Relaxed structures: YMn2Pd9

In YMn2Pd9, one Pd atom in 18 (site 2 of 4) was replaced by Li or Zn. All runs used one cell of 24 atoms, in which the atoms and the lattice relaxed.

YMn2Pd9 (P4/mmm), spin-polarized, not the ground state, relaxed in PBEsol:
{"group": "P4/mmm", "cell": {"a": 3.938, "c": 11.687}, "sites": [["Mn", "2g", 0, 0, 0.3406], ["Pd", "1c", 0.5, 0.5, 0], ["Pd", "2e", 0, 0.5, 0.5], ["Pd", "2h", 0.5, 0.5, 0.3393], ["Pd", "4i", 0, 0.5, 0.1799], ["Y", "1a", 0, 0, 0]]}

Li substituting for Pd (site 2 of 4) in YMn2Pd9 (P4/mmm), 1 in 18, spin-polarized, not the ground state, relaxed in PBEsol:
{"group": "Fmmm", "cell": {"a": 7.797, "b": 7.89, "c": 23.471}, "sites": [["Li", "4b", 0, 0, 0.5], ["Mn", "16m", 0, 0.2434, 0.0809], ["Pd", "4a", 0, 0, 0], ["Pd", "8d", 0.25, 0, 0.25], ["Pd", "8e", 0.25, 0.25, 0], ["Pd", "8i", 0, 0, 0.1605], ["Pd", "8i", 0, 0, 0.3399], ["Pd", "16j", 0.25, 0.25, 0.1594], ["Pd", "16n", 0.2434, 0, 0.4209], ["Y", "8c", 0, 0.25, 0.25]]}

Li substituting for Pd (site 2 of 4) in YMn2Pd9 (P4/mmm), 1 in 18, spin-polarized, not the ground state, relaxed in r2SCAN:
{"group": "Fmmm", "cell": {"a": 7.873, "b": 8.005, "c": 23.729}, "sites": [["Li", "4b", 0, 0, 0.5], ["Mn", "16m", 0, 0.2426, 0.0809], ["Pd", "4a", 0, 0, 0], ["Pd", "8d", 0.25, 0, 0.25], ["Pd", "8e", 0.25, 0.25, 0], ["Pd", "8i", 0, 0, 0.161], ["Pd", "8i", 0, 0, 0.3393], ["Pd", "16j", 0.25, 0.25, 0.1598], ["Pd", "16n", 0.2422, 0, 0.4206], ["Y", "8c", 0, 0.25, 0.25]]}

Zn substituting for Pd (site 2 of 4) in YMn2Pd9 (P4/mmm), 1 in 18, spin-polarized, not the ground state, relaxed in PBEsol:
{"group": "Fmmm", "cell": {"a": 7.755, "b": 7.916, "c": 23.529}, "sites": [["Mn", "16m", 0, 0.2435, 0.081], ["Pd", "4a", 0, 0, 0], ["Pd", "8d", 0.25, 0, 0.25], ["Pd", "8e", 0.25, 0.25, 0], ["Pd", "8i", 0, 0, 0.1596], ["Pd", "8i", 0, 0, 0.3389], ["Pd", "16j", 0.25, 0.25, 0.1594], ["Pd", "16n", 0.2407, 0, 0.4208], ["Y", "8c", 0, 0.25, 0.25], ["Zn", "4b", 0, 0, 0.5]]}

Zn substituting for Pd (site 2 of 4) in YMn2Pd9 (P4/mmm), 1 in 18, spin-polarized, not the ground state, relaxed in r2SCAN:
{"group": "Fmmm", "cell": {"a": 7.816, "b": 8.05, "c": 23.776}, "sites": [["Mn", "16m", 0, 0.2418, 0.0808], ["Pd", "4a", 0, 0, 0], ["Pd", "8d", 0.25, 0, 0.25], ["Pd", "8e", 0.25, 0.25, 0], ["Pd", "8i", 0, 0, 0.16], ["Pd", "8i", 0, 0, 0.3381], ["Pd", "16j", 0.25, 0.25, 0.1598], ["Pd", "16n", 0.238, 0, 0.4208], ["Y", "8c", 0, 0.25, 0.25], ["Zn", "4b", 0, 0, 0.5]]}
